Relaxed structures: TaVMoO8

Biaxial strain was applied to TaVMoO8 in the (010) plane. Positive strain is tensile. Indices refer to the conventional cell of the ordered crystal (Cm). The atoms and the rest of the lattice relaxed, so that the only stress is the imposed one.

TaVMoO8 (Cm), -0.75% biaxial strain in the (010) plane, relaxed in PBEsol (Quantum ESPRESSO):
{"group": "Cm", "cell": {"a": 19.788, "b": 3.756, "c": 3.878, "beta": 90.61}, "sites": [["Mo", "2a", 0.0003, 0, 0.441], ["O", "2a", 0.0914, 0, 0.5108], ["O", "2a", 0.1827, 0, 0.0308], ["O", "2a", 0.2148, 0.5, 0.5199], ["O", "2a", 0.2953, 0, 0.5055], ["O", "2a", 0.3131, 0.5, 0.0128], ["O", "2a", 0.4019, 0.5, 0.5075], ["O", "2a", 0.4951, 0, 0.4976], ["O", "2a", 0.4971, 0.5, 0.9956], ["Ta", "2a", 0.191, 0, 0.5522], ["V", "2a", 0.3173, 0.5, 0.4263]]}

TaVMoO8 (Cm), -1.5% biaxial strain in the (010) plane, relaxed in PBEsol (Quantum ESPRESSO):
{"group": "Cm", "cell": {"a": 19.638, "b": 3.771, "c": 3.848, "beta": 90.61}, "sites": [["Mo", "2a", 0.4997, 0.5, 0.5584], ["O", "2a", 0.0031, 0, 0.0075], ["O", "2a", 0.0049, 0.5, 0.5066], ["O", "2a", 0.0982, 0, 0.49], ["O", "2a", 0.1874, 0, 0.9895], ["O", "2a", 0.204, 0.5, 0.4945], ["O", "2a", 0.2855, 0, 0.478], ["O", "2a", 0.3174, 0.5, 0.9668], ["O", "2a", 0.4083, 0.5, 0.4874], ["Ta", "2a", 0.3083, 0.5, 0.4488], ["V", "2a", 0.1831, 0, 0.5725]]}

TaVMoO8 (Cm), -2.25% biaxial strain in the (010) plane, relaxed in PBEsol (Quantum ESPRESSO):
{"group": "Cm", "cell": {"a": 19.489, "b": 3.787, "c": 3.819, "beta": 90.61}, "sites": [["Mo", "2a", 0.4996, 0.5, 0.5576], ["O", "2a", 0.0033, 0, 0.0105], ["O", "2a", 0.0048, 0.5, 0.5105], ["O", "2a", 0.0984, 0, 0.4877], ["O", "2a", 0.188, 0, 0.9918], ["O", "2a", 0.2032, 0.5, 0.4946], ["O", "2a", 0.286, 0, 0.4764], ["O", "2a", 0.3177, 0.5, 0.9646], ["O", "2a", 0.408, 0.5, 0.4856], ["Ta", "2a", 0.3075, 0.5, 0.4493], ["V", "2a", 0.1835, 0, 0.5715]]}

TaVMoO8 (Cm), -2.25% biaxial strain in the (010) plane, other dimensions held, relaxed in PBEsol (Quantum ESPRESSO):
{"group": "Cm", "cell": {"a": 19.489, "b": 3.74, "c": 3.819, "beta": 90.61}, "sites": [["Mo", "2a", 0.0002, 0, 0.4406], ["O", "2a", 0.0918, 0, 0.5149], ["O", "2a", 0.1818, 0, 0.0372], ["O", "2a", 0.2148, 0.5, 0.5225], ["O", "2a", 0.2967, 0, 0.5054], ["O", "2a", 0.3125, 0.5, 0.0057], ["O", "2a", 0.4019, 0.5, 0.5115], ["O", "2a", 0.4948, 0, 0.4939], ["O", "2a", 0.4969, 0.5, 0.9886], ["Ta", "2a", 0.1917, 0, 0.554], ["V", "2a", 0.3169, 0.5, 0.4258]]}
